Relaxed structures: KSe3

In KSe3, every Se atom was replaced by S or Te. Each began in the structure of KSe3, and the atoms and the lattice relaxed within its symmetry.

KSe3 (C2), unstable to distortion according to a learned potential, relaxed in PBEsol (GPAW):
{"group": "C2", "cell": {"a": 12.591, "b": 6.279, "c": 6.407, "beta": 91.56}, "sites": [["K", "4c", 0.1019, 0.0659, 0.748], ["Se", "4c", 0.0966, 0.5394, 0.9801], ["Se", "4c", 0.1565, 0.3879, 0.3], ["Se", "4c", 0.1598, 0.0165, 0.2425]]}

KSe3 (C2), unstable to distortion according to a learned potential, relaxed in r2SCAN (VASP):
{"group": "C2", "cell": {"a": 13.032, "b": 6.443, "c": 6.566, "beta": 90.15}, "sites": [["K", "4c", 0.1079, 0.9468, 0.2466], ["Se", "4c", 0.0929, 0.4676, 0.0214], ["Se", "4c", 0.1477, 0.6073, 0.7097], ["Se", "4c", 0.1511, 0.9686, 0.7509]]}

KSe3 (C2), unstable to distortion according to a learned potential, relaxed in mBEEF (VASP):
{"group": "C2", "cell": {"a": 13.525, "b": 6.614, "c": 6.648, "beta": 90.27}, "sites": [["K", "4c", 0.1095, 0.0327, 0.7642], ["Se", "4c", 0.0877, 0.5228, 0.9747], ["Se", "4c", 0.144, 0.0513, 0.2639], ["Se", "4c", 0.1452, 0.4029, 0.2839]]}

KSe3 (C2), unstable to distortion according to a learned potential, relaxed in LDA (SIESTA):
{"group": "C2", "cell": {"a": 12.584, "b": 5.831, "c": 6.178, "beta": 92.66}, "sites": [["K", "4c", 0.0883, 0.042, 0.7489], ["Se", "4c", 0.0969, 0.5366, 0.9648], ["Se", "4c", 0.1699, 0.4226, 0.3252], ["Se", "4c", 0.1765, 0.0085, 0.2582]]}

KS3 (C2), unstable to distortion according to a learned potential, relaxed in r2SCAN (VASP):
{"group": "C2", "cell": {"a": 12.672, "b": 6.06, "c": 6.388, "beta": 90.16}, "sites": [["K", "4c", 0.1198, 0.037, 0.7524], ["S", "4c", 0.0848, 0.5265, 0.9974], ["S", "4c", 0.1322, 0.391, 0.2736], ["S", "4c", 0.1377, 0.0552, 0.2502]]}

KS3 (C2), unstable to distortion according to a learned potential, relaxed in mBEEF (VASP):
{"group": "C2", "cell": {"a": 12.993, "b": 6.192, "c": 6.403, "beta": 90.69}, "sites": [["K", "4c", 0.1192, 0.0182, 0.7589], ["S", "4c", 0.0815, 0.5188, 0.9932], ["S", "4c", 0.1316, 0.3999, 0.2691], ["S", "4c", 0.1354, 0.0728, 0.2596]]}

KS3 (C2), unstable to distortion according to a learned potential, relaxed in LDA (SIESTA):
{"group": "C2", "cell": {"a": 11.918, "b": 5.679, "c": 6.107, "beta": 92.42}, "sites": [["K", "4c", 0.1088, 0.9602, 0.2542], ["S", "4c", 0.0917, 0.4654, 0.0193], ["S", "4c", 0.1406, 0.6016, 0.7234], ["S", "4c", 0.1566, 0.9632, 0.7573]]}

KTe3 (C2/m), unstable to distortion according to a learned potential, relaxed in r2SCAN (VASP):
{"group": "C2/m", "cell": {"a": 17.552, "b": 5.865, "c": 6.795, "beta": 97.83}, "sites": [["K", "4i", 0.1388, 0.5, 0.7468], ["Te", "4i", 0.0719, 0, 0.9379], ["Te", "4i", 0.1676, 0, 0.3204], ["Te", "4i", 0.2079, 0.5, 0.2771]]}

KTe3 (C2/m), unstable to distortion according to a learned potential, relaxed in LDA (SIESTA):
{"group": "C2/m", "cell": {"a": 15.808, "b": 5.868, "c": 6.538, "beta": 92.73}, "sites": [["K", "4i", 0.1194, 0.5, 0.7251], ["Te", "4i", 0.0823, 0, 0.9215], ["Te", "4i", 0.1679, 0, 0.3236], ["Te", "4i", 0.2139, 0.5, 0.2607]]}
